SbVSe4 (P63/mmc)

The starting structure is that of TaSe2 (P6_3/mmc), with Ta replaced by equal parts of Sb and V in one ordered arrangement.

Method
We optimised the atoms and lattice with plane-wave PBE+D3(BJ) in VASP, keeping the symmetry.

Computing times, on virtual CPUs of a shared server
Method | k-points | One run
PBE+D3(BJ) (VASP) | 10×10×1 | 2.8 min on 8 CPUs
One run is the wall time to compute the 12-atom cell from scratch, at fixed geometry with those k-points, plus any analysis of its bands, orbitals and charges, which differs between methods.

A machine-learned potential finds that this structure, once disturbed, distorts and gains at least 7 meV per atom. The density of states is a broadened average over interpolated bands, and can be 20% or more from the value at the Fermi level itself. The spins were started parallel, and another order may lie lower.

Structure
{"space_group": "P63/mmc (No. 194)", "abc_angstrom": [3.536, 3.536, 24.444], "angles": [90, 90, 120], "sites": [["V", "2a", 0, 0, 0], ["Se", "4f", 0.3333, 0.6667, 0.0604], ["Se", "4f", 0.6667, 0.3333, 0.1722], ["Sb", "2b", 0, 0, 0.25]]}

Properties
Method | Formation energy (eV/atom) | Spin moment per atom (μB) | Volume per atom (Å³) | Density of states within 0.4 eV of E_F (states/eV per atom)
PBE+D3(BJ) | −0.277 | 0.18 | 22.05 | 0.64

It has no band gap in PBE+D3(BJ), and the states at the Fermi level are mainly V d and Se p.